Ge2HfSi3N8 (Pm)

Ge2HfSi3N8 was modelled from GeSi2N4 (P21/m; itself made from Si3N4 by substitution) by replacing 25% of the Si by Hf in an ordered pattern.

Method
PBEsol: plane-wave DFT (VASP), gave the structure
PET-MAD-S 1.6+D3(BJ): machine-learned potential, relaxed for itself
LAK: meta-GGA DFT (VASP), at the PBEsol geometry

Computing times, on virtual CPUs of a shared server
Method | k-points | One run
PBEsol (VASP) | 4×8×4 | 2.8 min on 2 CPUs
LAK (VASP) | 4×8×4 | 7.5 min on 2 CPUs
PET-MAD-S 1.6+D3(BJ) | n/a | under 1 s on 1 CPU
One run is the wall time to compute the 14-atom cell from scratch, at fixed geometry with those k-points, plus any analysis of its bands, orbitals and charges, which differs between methods.

Structure
The crystal is monoclinic (Pm). Its primitive cell in fractional coordinates:
a, b, c = 8.155, 3.041, 7.951 Å; α, β, γ = 90°, 121.13°, 90°
N 0.3399 0.25 0.6595
N 0.6948 0.75 0.35
N 0.9612 0.25 0.6821
N 0.3052 0.75 0.9569
N 0.6563 0.75 0.681
N 0.2997 0.25 0.3044
N 0.0376 0.75 0.3495
N 0.7038 0.25 0.0147
Hf 0.4114 0.75 0.2467
Si 0.8305 0.75 0.6032
Si 0.1674 0.25 0.4121
Si 0.588 0.25 0.7553
Ge 0.2291 0.25 0.812
Ge 0.7752 0.75 0.1726

Hf has 4 N at 1.95 to 2.01 Å; Si has 4 N at 1.69 to 1.82 Å; Ge has 4 N at 1.81 to 1.87 Å.

Properties
Property | PBEsol | PET-MAD-S 1.6+D3(BJ) | LAK
Band gap (eV) | 2.73 | n/a | 3.62
Formation energy (eV/atom) | −0.867 | −0.946 | n/a
Volume per atom (Å³) | 12.06 | 11.92 | n/a
Harmonic-mean electron mass (m_e) | 0.426 | n/a | 0.451

In PBEsol the gap is nearly direct; the valence edge is mainly N p. In GPAW, PBEsol gives a formation energy of −0.779 eV/atom.

Stability
At 0 K, PET-MAD-S 1.6+D3(BJ) finds it unstable against strain.